Cubic Sc3Te4 from first principles

Sc3Te4 was derived from Np3Te4 (I-43d) by replacing Np by Sc.

How was it computed?
The geometry is from PBEsol (420 eV cutoff) under symmetry constraints. Single-point runs followed with the hybrid HSE06. Values from the machine-learned potential MACE-MPA-0 and r2SCAN follow a separate relaxation.

Computing times, on virtual CPUs of a shared AMD EPYC server
Method | k-points | One run
PBEsol | 5×5×5 | 40 s on 2 CPUs
r2SCAN | 5×5×5 | 43 s on 1 CPU
HISS | 3×3×3 | 50 s on 8 CPUs
HSE06 | 5×5×5 | 2.3 min on 16 CPUs
MACE-MPA-0 | n/a | under 1 s on 1 CPU
One run is the wall time to compute the 14-atom cell from scratch, at fixed geometry with those k-points, plus any analysis of its bands, orbitals and charges, which differs between methods.

A machine-learned potential finds that this structure, once disturbed, distorts and gains at least 141 meV per atom. HSE06 tends to make a metal's bands too wide and its moments too large, so a GGA is often nearer to measurement. The density of states is a broadened average over interpolated bands, and can be 20% or more from the value at the Fermi level itself.

Where are the atoms?
The crystal is cubic, I-43d (No. 220), with a = 8.847 Å. Its sites are Te 16c (0.068, 0.068, 0.068); Sc 12a (0, 1/4, 0.375).

What does the calculation predict?
Formation energy (eV/atom): PBEsol gives −1.089, MACE-MPA-0 gives −1.086, r2SCAN gives −1.211
Volume per atom (Å³): PBEsol gives 24.73, MACE-MPA-0 gives 26.24, r2SCAN gives 26.58
Density of states within 0.4 eV of E_F (states/eV per atom): PBEsol gives 0.84, HSE06 gives 0.69, r2SCAN gives 0.88
Highest phonon at Γ (cm⁻¹): MACE-MPA-0 gives 175, r2SCAN gives 205

It has no band gap in PBEsol, and the states at the Fermi level are mainly Sc d. It has none in HSE06 either.

What is known of its stability?
At 0 K, r2SCAN finds it unstable, with imaginary vibration at the zone centre (down to 101i cm⁻¹).